Relaxed structures from a DFT study of Ir on Al's site in AlAs (F-43m)

They can include metastable forms and reference structures, such as a clean host or a free molecule. Learned potentials proposed many of the starting structures, and made any amorphous part.

A periodic cell (Al26As27Ir), relaxed in r2SCAN:
54
Lattice="-8.5181 0 8.5181 0 8.5181 8.5181 -8.5181 8.5181 0" pbc="T T T"
Al -2.824 0.055 2.829
Al -2.812 5.6 2.817
Al -8.492 5.735 2.834
Al -5.589 8.463 2.934
Al -8.482 11.307 2.858
As -4.255 4.232 4.263
As -7.071 7.079 4.312
As -9.922 9.936 4.291
Al -2.925 8.477 5.588
Al -5.694 0.056 5.689
Al -5.697 5.601 5.709
Al -11.358 5.691 5.679
Al -8.504 8.505 5.704
Al -11.342 11.362 5.695
As -7.12 4.174 7.116
As -9.924 7.082 7.115
As -4.298 7.087 7.073
As -12.751 9.936 7.112
As -7.1 9.957 7.106
As -9.934 12.804 7.099
Ir -8.525 0.205 8.511
Al -8.516 5.627 8.518
Al -14.208 5.736 8.547
Al -2.822 5.738 8.49
Al -11.338 8.506 8.531
Al -5.694 8.508 8.508
Al -2.856 11.314 8.476
Al -8.514 11.385 8.522
Al -14.188 11.303 8.553
As -9.916 4.174 9.918
As -7.111 7.084 9.922
As -4.281 9.94 9.924
As -9.933 9.957 9.933
As -12.765 12.807 9.934
As -7.096 12.806 9.943
As -9.844 15.725 9.86
As -12.73 7.081 9.967
As -15.524 9.781 10.042
Al -8.528 8.508 11.337
Al -11.351 11.377 11.349
Al -5.686 11.363 11.347
Al -5.68 5.689 11.355
As -9.962 7.085 12.732
As -7.114 9.942 12.748
As -12.78 9.988 12.774
As -15.616 12.808 12.792
As -9.943 12.813 12.757
As -12.779 15.637 12.775
Al -8.544 5.737 14.208
Al -8.562 11.317 14.172
Al -14.203 11.377 14.206
As -10.04 9.818 15.503
As -12.795 12.813 15.616
As -15.699 15.726 15.704

A periodic cell (Al26As27Ir, atomic moments summing to 1.3 μB), relaxed in r2SCAN:
54
Lattice="-8.5181 0 8.5181 0 8.5181 8.5181 -8.5181 8.5181 0" pbc="T T T"
Al -5.679 5.659 0.031
Ir -8.512 8.515 0.005
Al -2.805 0.022 2.81
Al -5.666 2.817 2.849
Al -8.486 5.656 2.847
Al -2.845 5.682 2.841
As -4.259 4.255 4.259
As -7.092 7.1 4.258
As -9.921 9.943 4.253
Al -5.713 0.022 5.707
Al -2.853 2.815 5.669
Al -8.523 2.857 5.687
Al -11.354 5.691 5.683
Al -5.673 5.682 5.676
Al -0.034 5.657 5.672
Al -8.51 8.517 5.676
As -7.1 4.277 7.098
As -9.937 7.114 7.101
As -4.252 7.102 7.091
As -12.79 9.941 7.114
As -7.092 9.94 7.095
As -9.948 12.743 7.086
Al -11.342 2.854 8.513
Al -5.691 2.856 8.521
Al -8.517 5.692 8.519
Al -2.838 5.66 8.484
Al -11.365 8.516 8.526
Al -5.67 8.517 8.511
Al -8.518 11.345 8.518
As -9.936 4.278 9.938
As -12.786 7.102 9.944
As -7.098 7.115 9.936
As -15.627 9.929 9.938
As -9.944 9.94 9.941
As -4.246 9.942 9.922
As -7.089 12.744 9.949
As -12.776 12.79 9.946
As -9.879 15.581 9.888
Al -8.515 2.86 11.353
Al -5.68 5.693 11.354
Al -14.198 8.531 11.361
Al -8.526 8.517 11.361
Al -11.36 11.36 11.362
As -9.945 7.101 12.778
As -12.775 9.948 12.779
As -7.115 9.944 12.783
As -15.605 12.791 12.778
As -9.947 12.79 12.779
As -12.776 15.635 12.778
Al -11.35 8.533 14.198
Al -14.191 11.36 14.195
As -9.92 9.926 15.625
As -12.775 12.789 15.61
As -15.675 15.58 15.666

A periodic cell (Al26As27Ir, charge +2), relaxed in r2SCAN:
54
Lattice="-8.5181 0 8.5181 0 8.5181 8.5181 -8.5181 8.5181 0" pbc="T T T"
Al -2.852 2.858 0.071
Al -5.643 5.653 0.064
Al -5.676 2.853 2.846
Al -2.87 0.073 2.869
Al -0.065 2.861 2.852
Al -8.46 5.652 2.873
Al -2.849 5.685 2.851
Al -5.662 8.485 2.856
As -4.258 4.266 4.26
As -7.098 7.112 4.27
As -9.933 9.94 4.279
Al -5.646 0.072 5.648
Al -0.061 5.656 5.646
Al -8.454 2.856 5.669
Al -2.841 2.852 5.673
Al -11.339 5.679 5.696
Al -5.671 5.684 5.666
Al -8.516 8.518 5.695
Al -2.855 8.485 5.666
Al -5.686 11.343 5.688
As -7.099 4.289 7.096
As -9.934 7.104 7.1
As -4.277 7.113 7.096
As -12.752 9.939 7.101
As -7.101 9.941 7.1
As -9.933 12.766 7.102
Al -5.663 2.862 8.445
Al -8.518 5.697 8.518
Al -2.874 5.655 8.451
Al -11.339 8.517 8.52
Al -5.697 8.519 8.517
Al -8.517 11.343 8.519
Ir -8.512 16.98 8.523
As -9.938 4.29 9.939
As -12.762 7.112 9.939
As -7.101 7.104 9.935
As -15.669 9.902 9.88
As -9.935 9.941 9.936
As -4.283 9.941 9.937
As -7.102 12.766 9.935
As -9.929 15.636 9.924
As -12.782 12.768 9.951
Al -5.696 5.684 11.341
Al -8.519 8.518 11.342
Al -11.348 11.342 11.352
As -9.939 7.113 12.765
As -7.101 9.94 12.758
As -12.777 9.956 12.778
As -15.603 12.769 12.773
As -9.949 12.766 12.784
As -12.775 15.591 12.778
As -12.77 12.766 15.606
As -15.625 15.636 15.63
As -9.879 9.894 15.68

A periodic cell (Al26As27Ir, charge -2, atomic moments summing to 1.2 μB), relaxed in r2SCAN:
54
Lattice="-8.5181 0 8.5181 0 8.5181 8.5181 -8.5181 8.5181 0" pbc="T T T"
Al -5.649 8.514 2.872
As -4.257 4.248 4.261
As -7.084 7.079 4.274
As -9.937 9.935 4.268
Al -2.87 8.516 5.645
Al -5.698 5.637 5.706
Al -8.509 8.507 5.677
Al -11.346 11.355 5.693
As -7.11 4.195 7.11
As -9.931 7.087 7.106
As -4.265 7.081 7.088
As -12.773 9.934 7.099
As -7.099 9.946 7.102
As -9.937 12.805 7.097
Ir -8.531 0.23 8.508
Al -8.517 5.635 8.518
Al -11.362 8.508 8.526
Al -5.671 8.508 8.511
Al -8.516 11.386 8.52
Al -14.203 11.305 8.574
Al -11.314 14.252 8.558
As -9.924 4.195 9.927
As -7.104 7.088 9.931
As -9.935 9.946 9.935
As -4.26 9.933 9.939
As -12.767 12.795 9.931
As -7.096 12.806 9.942
As -9.859 15.712 9.871
As -12.766 7.08 9.951
As -15.545 9.879 10.016
Al -11.332 5.637 11.335
Al -5.687 11.355 11.346
Al -8.555 14.252 11.322
Al -11.325 17.008 11.332
Al -8.525 8.508 11.361
Al -16.981 11.306 11.357
Al -11.364 11.368 11.365
Al -14.191 14.186 11.364
As -9.949 7.081 12.766
As -12.779 9.947 12.775
As -7.098 9.935 12.77
As -15.62 12.795 12.79
As -9.932 12.796 12.763
As -12.778 15.622 12.777
Al -8.571 11.311 14.195
Al -14.187 11.368 14.193
Al -11.363 14.184 14.19
Al -16.996 14.253 14.236
Al -14.227 17.009 14.225
As -10.023 9.903 15.524
As -12.789 12.797 15.625
As -15.689 15.714 15.692
Al -11.353 11.309 16.982
Al -14.236 14.253 16.999

A periodic cell (Al26As27Ir, charge -4), relaxed in r2SCAN:
54
Lattice="-8.5181 0 8.5181 0 8.5181 8.5181 -8.5181 8.5181 0" pbc="T T T"
Al -0.315 2.159 2.135
Al -5.676 2.851 2.841
Al -8.563 5.781 2.799
Al -5.49 8.392 3.028
As -9.98 9.917 4.232
As -4.232 4.273 4.285
As -7.055 7.04 4.331
Al -8.518 8.527 5.65
Al -11.32 11.377 5.716
Al -5.625 5.669 5.779
As -7.102 4.249 7.09
As -9.956 7.097 7.08
As -12.805 9.921 7.059
As -7.093 9.965 7.08
As -9.907 12.863 7.127
As -4.183 7.118 7.161
Al -6.382 2.162 8.211
Al -8.529 5.65 8.508
Al -14.239 5.783 8.471
Al -11.384 8.529 8.518
Al -5.68 8.52 8.521
Al -8.518 11.392 8.516
Al -11.253 14.282 8.706
Ir -8.249 0.674 8.787
As -12.819 12.771 9.802
As -9.948 4.247 9.932
As -7.095 7.072 9.942
As -9.953 9.966 9.942
As -4.247 9.955 9.937
As -7.089 12.83 9.946
As -9.753 15.859 9.877
As -12.704 7.041 9.979
As -15.048 10.16 10.516
Al -11.447 11.442 11.305
Al -11.352 16.95 11.349
Al -11.258 5.669 11.41
Al -8.515 8.521 11.358
Al -14.199 14.05 11.353
As -15.751 12.771 12.731
As -9.95 12.816 12.724
As -12.833 15.577 12.722
As -7.098 9.955 12.79
As -9.875 7.118 12.853
As -12.658 9.969 12.896
Al -14.25 11.442 14.103
Al -8.597 11.392 14.189
Al -11.396 14.192 14.157
Al -14.205 16.952 14.205
Al -11.247 8.587 14.307
Al -16.846 14.281 14.298
As -12.832 12.817 15.603
As -9.869 9.967 15.684
As -15.681 15.858 15.798
Al -11.368 11.392 16.954

A periodic cell (Al26As27Ir, charge -3, atomic moments summing to 0.7 μB), relaxed in r2SCAN:
54
Lattice="-8.5181 0 8.5181 0 8.5181 8.5181 -8.5181 8.5181 0" pbc="T T T"
Al -0.313 2.201 2.272
Al -5.687 2.864 2.832
Al -8.561 5.787 2.787
Al -5.497 8.389 3.016
As -4.237 4.269 4.281
As -7.061 7.042 4.324
As -10.005 9.883 4.268
Al -8.515 8.509 5.672
Al -11.321 11.389 5.715
Al -5.621 5.666 5.767
As -12.768 9.885 7.034
As -7.094 4.234 7.087
As -9.948 7.069 7.085
As -4.194 7.13 7.147
As -7.102 9.962 7.084
As -9.912 12.866 7.122
Al -6.239 2.208 8.215
Al -8.521 5.63 8.516
Al -14.246 5.787 8.473
Al -11.361 8.509 8.519
Al -5.688 8.521 8.52
Al -8.524 11.393 8.51
Al -11.275 14.281 8.667
Ir -16.671 9.154 8.887
As -12.829 12.762 9.784
As -9.95 4.233 9.942
As -7.102 7.071 9.936
As -9.95 9.962 9.933
As -4.261 9.961 9.935
As -7.1 12.839 9.935
As -9.79 15.867 9.861
As -12.707 7.04 9.973
As -15.051 10.222 10.514
Al -11.444 11.434 11.287
Al -14.219 14.045 11.336
Al -11.382 16.958 11.346
Al -11.267 5.667 11.416
Al -8.516 8.522 11.351
As -15.77 12.762 12.725
As -9.957 12.816 12.709
As -12.844 15.557 12.711
As -9.888 7.13 12.846
As -7.1 9.961 12.778
As -12.665 9.974 12.889
Al -14.267 11.434 14.107
Al -8.585 11.397 14.178
Al -11.399 14.19 14.153
Al -14.207 16.958 14.175
Al -11.233 8.598 14.322
Al -16.881 14.282 14.28
As -12.843 12.816 15.595
As -9.818 9.974 15.738
As -15.693 15.866 15.767
Al -11.378 11.397 16.969

A periodic cell (Al26As27Ir, charge -1, atomic moments summing to 0.6 μB), relaxed in r2SCAN:
54
Lattice="-8.5181 0 8.5181 0 8.5181 8.5181 -8.5181 8.5181 0" pbc="T T T"
Al -5.706 5.704 0.007
Al -2.782 0.013 2.795
Al -2.821 5.632 2.821
Al -8.498 5.699 2.819
Al -5.64 8.506 2.878
As -4.253 4.232 4.259
As -7.072 7.078 4.278
As -9.911 9.939 4.262
Al -5.727 0.011 5.721
Al -5.681 5.633 5.699
Al -11.358 5.687 5.67
Al -0.004 5.7 5.698
Al -8.498 8.505 5.678
Al -11.354 11.33 5.682
As -7.106 4.212 7.108
As -9.927 7.096 7.103
As -4.257 7.084 7.08
As -12.779 9.933 7.117
As -7.084 9.944 7.092
As -9.938 12.761 7.087
Ir -8.532 0.17 8.5
Al -8.511 5.654 8.515
Al -11.358 8.504 8.529
Al -5.665 8.507 8.503
Al -8.511 11.357 8.516
Al -11.313 14.225 8.507
Al -14.205 11.327 8.569
As -9.815 15.662 9.849
As -9.917 4.215 9.924
As -7.095 7.098 9.927
As -9.939 9.942 9.937
As -4.244 9.937 9.914
As -12.758 12.804 9.932
As -7.084 12.761 9.946
As -12.762 7.08 9.954
As -15.561 9.859 10.009
Al -8.524 8.507 11.353
Al -16.979 11.336 11.356
Al -5.669 11.33 11.353
Al -11.357 11.369 11.359
Al -14.182 14.206 11.357
As -9.947 7.079 12.755
As -7.114 9.938 12.772
As -12.772 9.953 12.771
As -15.603 12.808 12.786
As -9.939 12.809 12.756
As -12.772 15.649 12.775
Al -11.385 8.51 14.148
Al -8.566 11.343 14.188
Al -14.181 11.37 14.188
As -10.008 9.897 15.524
As -12.788 12.811 15.611
As -15.72 15.657 15.714
Al -11.346 11.342 16.979

A periodic cell (Al26As27Ir, charge -1, atomic moments summing to 1.9 μB), relaxed in r2SCAN:
54
Lattice="-8.5181 0 8.5181 0 8.5181 8.5181 -8.5181 8.5181 0" pbc="T T T"
As -4.259 4.266 4.259
As -7.098 7.102 4.256
As -9.939 9.944 4.258
Al -5.682 5.684 5.682
Al -8.517 8.519 5.673
Al -11.355 11.36 5.681
As -7.097 4.258 7.096
As -9.936 7.101 7.099
As -4.256 7.102 7.098
As -12.778 9.944 7.096
As -7.098 9.944 7.099
As -9.939 12.786 7.096
Al -8.518 5.67 8.518
Al -11.363 8.519 8.518
Al -5.673 8.519 8.518
Al -14.209 11.344 8.532
Al -8.518 11.367 8.518
Al -11.35 14.206 8.53
Ir -8.516 17.023 8.52
As -9.939 4.257 9.94
As -12.779 7.102 9.938
As -7.099 7.102 9.937
As -15.624 9.924 9.931
As -9.938 9.944 9.938
As -4.257 9.944 9.94
As -12.781 12.778 9.937
As -7.097 12.786 9.939
As -9.933 15.618 9.937
Al -14.205 8.538 11.349
Al -17.02 11.344 11.346
Al -11.354 5.684 11.355
Al -8.518 8.519 11.363
Al -11.363 11.361 11.365
Al -5.681 11.36 11.355
Al -14.197 14.191 11.358
Al -8.531 14.205 11.352
Al -11.349 17.029 11.351
As -9.938 7.102 12.781
As -12.776 9.939 12.778
As -7.097 9.944 12.779
As -15.617 12.778 12.774
As -9.936 12.777 12.781
As -12.777 15.615 12.777
Al -11.346 8.539 14.209
Al -8.535 11.343 14.211
Al -14.189 11.361 14.191
Al -17.023 14.206 14.204
Al -11.357 14.189 14.197
Al -14.204 17.029 14.204
As -9.926 9.923 15.627
As -12.772 12.777 15.619
As -15.618 15.619 15.62
Al -11.343 11.342 17.021
Al -14.202 14.205 17.024

A periodic cell (Al26As27Ir, charge +1, atomic moments summing to 0.6 μB), relaxed in r2SCAN:
54
Lattice="-8.5181 0 8.5181 0 8.5181 8.5181 -8.5181 8.5181 0" pbc="T T T"
Al -5.662 5.689 0.046
Al -5.678 2.849 2.84
Al -2.829 5.653 2.834
Al -2.851 0.064 2.851
Al -8.476 5.687 2.858
Al -5.632 8.481 2.888
Al -8.538 11.345 2.851
As -4.258 4.258 4.26
As -7.086 7.099 4.287
As -9.93 9.94 4.284
Al -2.882 8.493 5.634
Al -5.668 0.064 5.666
Al -2.837 2.85 5.68
Al -11.349 5.68 5.687
Al -5.684 5.653 5.688
Al -0.042 5.692 5.665
Al -8.511 8.514 5.697
Al -5.683 11.358 5.686
As -7.11 4.238 7.105
As -9.933 7.095 7.104
As -4.282 7.105 7.086
As -12.753 9.939 7.105
As -7.101 9.95 7.102
As -9.936 12.784 7.098
Ir -8.517 0.04 8.52
Al -5.669 2.826 8.494
Al -8.518 5.67 8.518
Al -2.851 5.692 8.472
Al -11.34 8.514 8.525
Al -5.695 8.515 8.514
Al -2.849 11.346 8.53
Al -8.516 11.364 8.52
As -9.929 4.238 9.928
As -7.104 7.096 9.931
As -9.935 9.95 9.935
As -4.28 9.943 9.929
As -12.774 12.783 9.942
As -7.097 12.784 9.941
As -9.896 15.662 9.908
As -12.749 7.1 9.951
As -15.595 9.846 9.962
Al -5.688 5.683 11.349
Al -8.522 8.515 11.34
Al -11.351 11.358 11.353
As -9.948 7.105 12.753
As -7.108 9.943 12.756
As -12.779 9.965 12.775
As -15.611 12.784 12.782
As -9.943 12.787 12.771
As -12.777 15.612 12.777
Al -8.509 11.348 14.183
As -9.957 9.861 15.592
As -12.783 12.786 15.612
As -15.647 15.664 15.658

A periodic cell (Al63As64Ir), relaxed in r2SCAN:
128
Lattice="-11.3574 0 11.3574 0 11.3574 11.3574 -11.3574 11.3574 0" pbc="T T T"
Al -2.81 0.035 2.816
Al -2.817 5.623 2.82
Al -8.518 5.677 2.839
Al -5.652 8.482 2.844
Al -11.323 8.577 2.824
Al -11.324 14.138 2.842
Al -8.414 11.322 2.948
As -4.253 4.241 4.257
As -7.092 7.082 4.266
As -9.907 9.927 4.303
As -12.765 12.772 4.282
Al -5.678 0.017 5.679
Al -5.676 5.655 5.681
Al -14.191 8.526 5.676
Al -8.512 8.481 5.709
Al -2.841 8.484 5.656
Al -11.344 11.348 5.698
Al -5.679 11.338 5.678
Al -14.19 14.194 5.688
Al -8.507 14.202 5.695
Al -11.352 17.038 5.687
As -7.101 4.241 7.103
As -9.939 7.066 7.12
As -4.261 7.083 7.095
As -12.771 9.929 7.109
As -7.1 9.924 7.106
As -15.607 12.772 7.109
As -9.932 12.782 7.109
As -12.771 15.618 7.105
Al -2.942 11.331 8.41
Al -8.546 0.036 8.543
Al -8.537 5.623 8.541
Al -17.04 8.526 8.524
Al -11.355 8.5 8.527
Al -5.698 8.485 8.518
Al -14.188 11.349 8.528
Al -8.519 11.35 8.522
Al -17.029 14.193 8.525
Al -11.351 14.203 8.528
Al -5.694 14.203 8.508
Al -14.193 17.037 8.523
As -12.771 7.078 9.944
As -7.116 7.068 9.94
As -15.608 9.929 9.945
As -9.939 9.93 9.941
As -4.29 9.935 9.911
As -18.438 12.771 9.949
As -12.774 12.78 9.942
As -7.106 12.783 9.935
As -15.611 15.618 9.943
As -9.937 15.637 9.94
As -12.779 18.472 9.934
As -9.957 4.186 9.955
Ir -11.367 0.212 11.348
Al -2.809 8.585 11.327
Al -5.692 11.351 11.346
Al -2.841 14.144 11.321
Al -11.357 5.638 11.358
Al -14.189 8.501 11.36
Al -8.524 8.501 11.356
Al -19.898 8.58 11.392
Al -17.021 11.348 11.371
Al -11.357 11.353 11.358
Al -19.881 14.134 11.391
Al -14.188 14.203 11.363
Al -8.524 14.203 11.354
Al -17.028 17.038 11.362
Al -5.686 17.04 11.352
Al -11.355 17.059 11.36
As -12.667 21.406 12.688
As -12.757 4.186 12.759
As -15.595 7.066 12.776
As -9.943 7.078 12.771
As -18.418 9.929 12.809
As -12.774 9.93 12.775
As -7.106 9.931 12.77
As -15.608 12.782 12.782
As -9.94 12.78 12.774
As -4.273 12.772 12.766
As -18.457 15.606 12.786
As -12.776 15.637 12.777
As -7.1 15.618 12.773
As -15.593 18.496 12.762
As -9.931 18.471 12.786
As -21.205 12.621 12.877
Al -11.358 8.501 14.189
Al -5.675 8.526 14.191
Al -14.194 11.35 14.194
Al -8.525 11.351 14.188
Al -17.021 14.201 14.207
Al -11.361 14.204 14.189
Al -5.682 14.193 14.191
Al -19.872 17.033 14.2
Al -14.189 17.067 14.19
As -12.774 7.068 15.597
As -15.611 9.924 15.613
As -9.944 9.931 15.607
As -12.781 12.783 15.606
As -7.106 12.774 15.607
As -21.285 15.608 15.619
As -15.61 15.649 15.608
As -9.942 15.619 15.613
As -18.457 18.469 15.614
As -12.764 18.494 15.596
As -15.6 21.308 15.6
As -18.408 12.799 15.665
Al -8.523 8.526 17.039
Al -11.368 11.351 17.019
Al -14.207 14.203 17.019
Al -8.522 14.195 17.029
Al -11.364 17.04 17.028
Al -17.037 17.053 17.035
As -12.804 9.933 18.419
As -15.668 12.801 18.404
As -9.949 12.774 18.436
As -12.789 15.614 18.449
As -18.463 15.649 18.463
As -21.309 18.495 18.478
As -15.617 18.47 18.456
As -18.473 21.308 18.473
Al -11.388 8.583 19.898
Al -11.393 14.147 19.867
Al -14.201 17.036 19.871
Al -19.882 17.067 19.884
As -12.879 12.652 21.184
As -15.62 15.612 21.284
As -18.478 18.496 21.31
As -21.391 21.406 21.397

A periodic cell (Al63As64Ir, charge +2), relaxed in r2SCAN:
128
Lattice="-11.3574 0 11.3574 0 11.3574 11.3574 -11.3574 11.3574 0" pbc="T T T"
Al -5.678 5.677 0.022
Al -2.854 2.857 0.059
Al -8.495 8.499 0.054
Al -8.508 5.672 2.85
Al -2.864 0.06 2.862
Al -5.691 2.853 2.85
Al -0.057 2.859 2.854
Al -2.85 5.694 2.851
Al -11.307 8.499 2.861
Al -5.669 8.512 2.851
Al -8.503 11.314 2.853
As -4.26 4.263 4.259
As -7.098 7.102 4.259
As -9.939 9.944 4.275
As -12.774 12.777 4.28
Al -5.678 0.026 5.678
Al -8.508 2.852 5.668
Al -2.849 2.852 5.688
Al -11.338 5.677 5.679
Al -5.679 5.682 5.678
Al -0.022 5.678 5.678
Al -14.19 8.519 5.691
Al -8.508 8.512 5.687
Al -2.85 8.513 5.669
Al -5.678 11.348 5.679
Al -11.354 11.358 5.705
Al -8.521 14.191 5.683
As -7.098 4.263 7.097
As -9.94 7.107 7.101
As -4.26 7.102 7.097
As -12.778 9.938 7.104
As -7.104 9.943 7.101
As -15.611 12.779 7.102
As -9.935 12.783 7.103
As -12.778 15.614 7.103
Al -8.494 0.06 8.494
Al -11.302 2.856 8.504
Al -5.667 2.852 8.506
Al -14.19 5.682 8.524
Al -8.508 5.694 8.505
Al -2.849 5.672 8.506
Al -17.023 8.519 8.525
Al -11.354 8.525 8.523
Al -5.69 8.513 8.505
Al -0.053 8.5 8.495
Al -2.853 11.313 8.505
Al -14.191 11.361 8.523
Al -8.524 11.356 8.522
Al -11.36 14.193 8.522
Al -5.682 14.191 8.522
Al -8.521 17.025 8.521
As -9.94 4.285 9.938
As -12.78 7.107 9.934
As -7.103 7.107 9.938
As -15.61 9.938 9.936
As -9.94 9.943 9.939
As -4.279 9.944 9.937
As -18.432 12.777 9.939
As -12.776 12.779 9.938
As -7.105 12.783 9.934
As -15.61 15.614 9.935
As -9.936 15.613 9.935
As -12.775 18.438 9.939
Al -8.501 2.86 11.296
Al -5.679 5.678 11.332
Al -2.863 8.499 11.301
Al -11.357 5.709 11.357
Al -14.191 8.525 11.36
Al -8.524 8.525 11.354
Al -17.008 11.357 11.36
Al -11.357 11.36 11.357
Al -5.707 11.358 11.354
Al -14.192 14.193 11.354
Al -8.523 14.193 11.36
Al -11.357 17.012 11.357
Ir -11.354 22.689 11.36
As -21.346 12.737 12.722
As -12.749 21.333 12.744
As -12.775 4.285 12.775
As -15.612 7.107 12.776
As -9.936 7.107 12.779
As -18.437 9.944 12.777
As -12.775 9.942 12.775
As -7.105 9.939 12.778
As -15.61 12.783 12.78
As -9.939 12.779 12.776
As -4.283 12.777 12.775
As -18.463 15.609 12.78
As -12.779 15.613 12.779
As -7.105 15.614 12.778
As -9.94 18.439 12.775
As -15.612 18.46 12.784
Al -8.524 5.685 14.19
Al -11.36 8.525 14.191
Al -5.692 8.521 14.19
Al -14.191 11.356 14.192
Al -8.524 11.361 14.191
Al -17.031 14.191 14.193
Al -11.355 14.193 14.192
Al -14.193 17.025 14.194
As -12.776 7.107 15.612
As -15.612 9.943 15.612
As -9.937 9.939 15.61
As -18.465 12.783 15.607
As -12.781 12.783 15.61
As -7.104 12.778 15.612
As -21.291 15.609 15.608
As -15.619 15.616 15.62
As -9.937 15.614 15.611
As -18.457 18.453 15.614
As -12.784 18.46 15.611
As -15.612 21.285 15.612
Al -8.524 8.52 17.023
Al -11.36 11.358 17.009
Al -14.193 14.191 17.033
Al -17.036 17.037 17.036
As -12.777 9.944 18.438
As -9.941 12.777 18.433
As -15.607 12.782 18.466
As -18.452 15.616 18.453
As -12.78 15.608 18.465
As -21.288 18.461 18.46
As -15.614 18.452 18.457
As -18.459 21.285 18.459
As -15.608 15.608 21.292
As -18.46 18.46 21.288
As -21.325 21.333 21.325
As -12.723 12.732 21.353

A periodic cell (Al63As64Ir, charge -2, atomic moments summing to 1.2 μB), relaxed in r2SCAN:
128
Lattice="-11.3574 0 11.3574 0 11.3574 11.3574 -11.3574 11.3574 0" pbc="T T T"
As -4.256 4.252 4.257
As -7.098 7.096 4.26
As -9.928 9.931 4.263
As -12.778 12.774 4.255
Al -5.678 5.672 5.679
Al -8.527 8.513 5.683
Al -11.352 11.355 5.664
Al -14.184 14.188 5.675
As -7.101 4.252 7.101
As -9.937 7.081 7.104
As -4.259 7.095 7.099
As -12.773 9.936 7.098
As -7.094 9.934 7.096
As -15.615 12.779 7.101
As -9.938 12.779 7.099
As -12.774 15.625 7.098
Al -8.538 5.644 8.539
Al -11.359 8.505 8.517
Al -5.68 8.514 8.528
Al -14.197 11.351 8.519
Al -8.514 11.357 8.515
Al -17.042 14.188 8.532
Al -11.351 14.206 8.519
Al -14.183 17.05 8.532
As -9.945 4.212 9.946
As -12.773 7.085 9.943
As -7.103 7.082 9.937
As -15.618 9.936 9.943
As -9.937 9.933 9.938
As -4.26 9.932 9.93
As -18.462 12.774 9.937
As -12.776 12.781 9.939
As -7.098 12.779 9.939
As -15.617 15.625 9.941
As -9.94 15.634 9.941
As -12.778 18.486 9.937
Ir -11.372 0.208 11.345
Al -11.357 5.638 11.358
Al -14.198 8.505 11.356
Al -8.516 8.505 11.36
Al -17.053 11.355 11.363
Al -11.357 11.355 11.358
Al -5.662 11.356 11.353
Al -19.897 14.143 11.404
Al -14.197 14.206 11.363
Al -8.517 14.206 11.353
Al -17.029 17.043 11.378
Al -11.357 17.075 11.358
Al -14.148 19.941 11.391
As -12.695 21.385 12.704
As -12.769 4.212 12.771
As -15.612 7.081 12.778
As -9.942 7.085 12.773
As -18.454 9.932 12.787
As -12.778 9.933 12.778
As -7.097 9.937 12.773
As -21.234 12.718 12.842
As -15.617 12.779 12.777
As -9.938 12.781 12.777
As -4.252 12.773 12.779
As -18.453 15.619 12.774
As -12.775 15.634 12.775
As -7.096 15.625 12.775
As -15.604 18.478 12.77
As -9.936 18.485 12.78
Al -14.176 5.644 14.177
Al -17.033 8.514 14.188
Al -11.355 8.505 14.198
Al -19.842 11.366 14.232
Al -14.201 11.358 14.201
Al -8.517 11.351 14.197
Al -22.67 14.143 14.178
Al -17.038 14.202 14.203
Al -11.362 14.206 14.197
Al -5.672 14.188 14.184
Al -19.872 17.026 14.201
Al -8.531 17.049 14.185
Al -14.198 17.058 14.199
Al -17.028 19.876 14.2
Al -11.389 19.937 14.155
Al -14.152 22.682 14.155
As -12.778 7.082 15.612
As -15.62 9.934 15.62
As -9.942 9.937 15.617
As -18.43 12.788 15.643
As -12.776 12.779 15.617
As -7.1 12.779 15.615
As -21.298 15.619 15.621
As -15.612 15.628 15.613
As -9.941 15.626 15.618
As -18.457 18.46 15.616
As -12.771 18.477 15.605
As -15.612 21.306 15.612
Al -14.187 8.514 17.034
Al -17.037 11.371 17.035
Al -19.87 14.202 17.034
Al -14.202 14.202 17.04
Al -8.531 14.188 17.042
Al -22.694 17.043 17.044
Al -17.036 17.04 17.037
Al -11.38 17.044 17.029
Al -19.873 19.876 17.045
Al -14.2 19.875 17.028
Al -17.036 22.711 17.037
Al -11.362 11.355 17.052
As -15.645 12.787 18.428
As -12.774 15.621 18.45
As -12.785 9.932 18.454
As -9.936 12.773 18.461
As -18.46 15.628 18.461
As -21.302 18.478 18.468
As -15.615 18.46 18.458
As -18.461 21.306 18.461
Al -14.233 11.366 19.839
Al -11.4 14.15 19.89
Al -17.033 14.202 19.871
Al -14.201 17.025 19.872
Al -19.873 17.058 19.875
Al -22.682 19.941 19.922
Al -17.045 19.876 19.873
Al -19.919 22.683 19.919
As -12.855 12.743 21.214
As -15.623 15.621 21.299
As -18.468 18.478 21.302
As -21.371 21.386 21.376
Al -14.18 14.149 22.672
Al -17.044 17.045 22.694
Al -19.92 19.938 22.684
